Crystal record: NdRu2CP (Cmcm)

NdRu2CP was built from CeRu2CP (Cmcm) by replacing Ce by Nd.

How was it computed?
Structure relaxed by PBEsol in the program VASP. Also run on that structure: r2SCAN (VASP). Relaxed separately: the machine-learned potential PET-OMat-S.

Computing times, on virtual CPUs of a shared Intel Xeon server
Method | k-points | One run
PBEsol (VASP) | 9×9×5 | 4 min on 16 CPUs
r2SCAN (VASP) | 9×9×5 | 13 min on 12 CPUs
TASK (VASP) | 9×9×5 | 16 min on 12 CPUs
PET-OMat-S | n/a | under 1 s on 1 CPU
One run is the wall time to compute the 10-atom cell from scratch, at fixed geometry with those k-points, plus any analysis of its bands, orbitals and charges, which differs between methods.

The formation energy's elemental references include diamond-cubic C and orthorhombic P. PBEsol: Without U the 4f levels lie too near the Fermi level. r2SCAN: Without U the 4f levels lie too near the Fermi level. The density of states is a broadened average over interpolated bands, and can be 20% or more from the value at the Fermi level itself. The spins were started parallel, and another order may lie lower.

Where are the atoms?
data_NdRu2CP
_symmetry_space_group_name_H-M 'Cmcm'
_symmetry_Int_Tables_number 63
_cell_length_a 3.832
_cell_length_b 10.888
_cell_length_c 7.029
_cell_angle_alpha 90
_cell_angle_beta 90
_cell_angle_gamma 90
loop_
_atom_site_label
_atom_site_fract_x
_atom_site_fract_y
_atom_site_fract_z
C1 0 0 0
P1 0 0.27 0.25
Ru1 0 0.1677 0.5562
Nd1 0 0.546 0.25

What does the calculation predict?
Property | PBEsol | PET-OMat-S | r2SCAN
Formation energy (eV/atom) | −0.684 | −0.659 | n/a
Spin moment per atom (μB) | 0.64 | n/a | 0.63
Volume per atom (Å³) | 14.66 | 15.33 | n/a
Bulk modulus (GPa) | n/a | 180 | n/a
Density of states within 0.4 eV of E_F (states/eV per atom) | 1.42 | n/a | 0.48

It has no band gap in PBEsol, and the states at the Fermi level are mainly Nd f and Ru d. r2SCAN-L in the program VASP has no result, as it failed a test of convergence.

What is known of its stability?
At 0 K, PET-OMat-S finds no imaginary vibration in a supercell of 80 atoms.